Relaxed structures: Ti4CrCN4

One point defect at a time was put into Ti4CrCN4: C vacancy; C interstitial. The perfect cell has 40 atoms. Its lattice was held, and the atoms relaxed.

Ti4CrCN4 (R3m), spin-polarized, relaxed in r2SCAN:
{"group": "R3m", "cell": {"a": 3.002, "c": 36.521}, "sites": [["C", "3a", 0, 0, 0.1008], ["Cr", "3a", 0, 0, 0.2002], ["N", "3a", 0, 0, 0.299], ["N", "3a", 0, 0, 0.5025], ["N", "3a", 0, 0, 0.6988], ["N", "3a", 0, 0, 0.8993], ["Ti", "3a", 0, 0, 0.4005], ["Ti", "3a", 0, 0, 0.5995], ["Ti", "3a", 0, 0, 0.8006], ["Ti", "3a", 0, 0, 0.9989]]}

Ti4CrCN4 (R3m), spin-polarized, relaxed in PBEsol:
{"group": "R3m", "cell": {"a": 2.983, "c": 35.917}, "sites": [["C", "3a", 0, 0, 0.8987], ["Cr", "3a", 0, 0, 0.7996], ["N", "3a", 0, 0, 0.1016], ["N", "3a", 0, 0, 0.301], ["N", "3a", 0, 0, 0.4968], ["N", "3a", 0, 0, 0.7016], ["Ti", "3a", 0, 0, 0.0011], ["Ti", "3a", 0, 0, 0.198], ["Ti", "3a", 0, 0, 0.4021], ["Ti", "3a", 0, 0, 0.5996]]}

A neutral C vacancy in Ti4CrCN4 (R3m), 40-atom cell, spin-polarized, relaxed in r2SCAN:
{"group": "R3m", "cell": {"a": 6.003, "c": 36.521}, "sites": [["C", "9b", 0.0002, 0.5001, 0.1009], ["Cr", "3a", 0, 0, 0.2001], ["Cr", "9b", 0.1673, 0.3345, 0.5335], ["N", "3a", 0, 0, 0.299], ["N", "3a", 0, 0, 0.5016], ["N", "3a", 0, 0, 0.6996], ["N", "3a", 0, 0, 0.8988], ["N", "9b", 0.0015, 0.5007, 0.6991], ["N", "9b", 0.1667, 0.3334, 0.6322], ["N", "9b", 0.1668, 0.3336, 0.2324], ["N", "9b", 0.1673, 0.3347, 0.8356], ["Ti", "3a", 0, 0, 0.4012], ["Ti", "3a", 0, 0, 0.5996], ["Ti", "3a", 0, 0, 0.7999], ["Ti", "3a", 0, 0, 0.9987], ["Ti", "9b", 0.0003, 0.5001, 0.5992], ["Ti", "9b", 0.0014, 0.5007, 0.9993], ["Ti", "9b", 0.01, 0.505, 0.399], ["Ti", "9b", 0.1714, 0.3429, 0.1354]]}

A neutral C vacancy in Ti4CrCN4 (R3m), 40-atom cell, spin-polarized, relaxed in PBEsol:
{"group": "R3m", "cell": {"a": 5.967, "c": 35.917}, "sites": [["C", "9b", 0.1667, 0.3334, 0.2319], ["Cr", "3a", 0, 0, 0.7994], ["Cr", "9b", 0.0013, 0.5006, 0.7994], ["N", "3a", 0, 0, 0.1023], ["N", "3a", 0, 0, 0.3004], ["N", "3a", 0, 0, 0.4978], ["N", "3a", 0, 0, 0.7016], ["N", "9b", 0.0003, 0.5001, 0.1018], ["N", "9b", 0.0004, 0.5002, 0.7017], ["N", "9b", 0.0017, 0.5008, 0.4971], ["N", "9b", 0.1672, 0.3345, 0.6341], ["Ti", "3a", 0, 0, 0.001], ["Ti", "3a", 0, 0, 0.1987], ["Ti", "3a", 0, 0, 0.4021], ["Ti", "3a", 0, 0, 0.5988], ["Ti", "9b", 0.0003, 0.5002, 0.4023], ["Ti", "9b", 0.0102, 0.5051, 0.1964], ["Ti", "9b", 0.1671, 0.3342, 0.334], ["Ti", "9b", 0.1718, 0.3436, 0.9344]]}

A neutral C interstitial in Ti4CrCN4 (R3m), 40-atom cell, spin-polarized, relaxed in r2SCAN:
41
Lattice="6.0032 0 0 3.0016 -5.1989 0 -3.0016 1.733 -12.1737" pbc="T T T"
N 1.517 -2.51 -11.06
N 4.486 -2.51 -11.06
N 0 0.166 -11.082
N 3.002 0.063 -11.007
Ti 0 -1.445 -9.916
Ti 3.002 -1.682 -9.744
Ti -1.489 0.916 -9.744
Ti 1.489 0.916 -9.744
C 6.003 -2.993 -8.904
C 3.002 -3.467 -8.491
C 1.503 -0.869 -8.485
C 4.5 -0.869 -8.485
C 6.003 -3.956 -8.093
Ti 1.51 -2.655 -7.262
Ti 4.493 -2.655 -7.262
Ti 0 -0.05 -7.257
Ti 3.002 -0.285 -7.054
N 6.003 -1.792 -5.985
N 3.002 -1.905 -5.905
N 1.482 0.779 -5.929
N 4.521 0.779 -5.929
Cr 3.002 -3.555 -4.819
Cr 6.003 -3.529 -4.848
Cr 1.486 -0.933 -4.814
Cr 4.517 -0.933 -4.814
N 1.493 -2.631 -3.661
N 4.51 -2.631 -3.661
N 0 -0.044 -3.664
N 3.002 -0.028 -3.676
Ti 4.506 -4.324 -2.463
Ti 7.5 -4.324 -2.463
Ti 3.002 -1.726 -2.463
Ti 6.003 -1.721 -2.46
N 3.002 -3.434 -1.273
N 6.003 -3.428 -1.279
N 1.498 -0.825 -1.277
N 4.505 -0.825 -1.277
Ti 3.002 -5.14 -0.056
Ti 6.003 -5.132 -0.069
Ti 1.481 -2.53 -0.083
Ti 4.522 -2.53 -0.083

A neutral C interstitial in Ti4CrCN4 (R3m), 40-atom cell, spin-polarized, relaxed in PBEsol:
41
Lattice="5.9667 0 0 2.9834 -5.1673 0 -2.9834 1.7224 -11.9722" pbc="T T T"
N 1.504 -2.492 -10.869
N 4.463 -2.492 -10.869
N 0 0.168 -10.909
N 2.983 0.064 -10.826
Ti 0 -1.435 -9.755
Ti 2.983 -1.664 -9.571
Ti -1.468 0.919 -9.614
Ti 1.468 0.919 -9.614
C 5.967 -2.965 -8.715
C 2.983 -3.438 -8.336
C 1.497 -0.854 -8.32
C 4.47 -0.854 -8.32
C 5.967 -3.981 -7.97
Ti 1.506 -2.633 -7.079
Ti 4.461 -2.633 -7.079
Ti 0 -0.044 -7.096
Ti 2.983 -0.272 -6.828
N 5.967 -1.779 -5.865
N 2.983 -1.918 -5.766
N 1.477 0.785 -5.81
N 4.49 0.785 -5.81
Cr 5.967 -3.5 -4.757
Cr 2.983 -3.537 -4.716
Cr 1.476 -0.935 -4.727
Cr 4.49 -0.935 -4.727
N 1.484 -2.62 -3.632
N 4.483 -2.62 -3.632
N 0 -0.047 -3.638
N 2.983 -0.028 -3.65
Ti 4.477 -4.307 -2.481
Ti 7.456 -4.307 -2.481
Ti 2.983 -1.719 -2.483
Ti 5.967 -1.72 -2.48
N 2.983 -3.415 -1.276
N 5.967 -3.407 -1.281
N 1.488 -0.824 -1.279
N 4.479 -0.824 -1.279
Ti 2.983 -5.108 -0.067
Ti 5.967 -5.095 -0.071
Ti 1.48 -2.512 -0.076
Ti 4.487 -2.512 -0.076
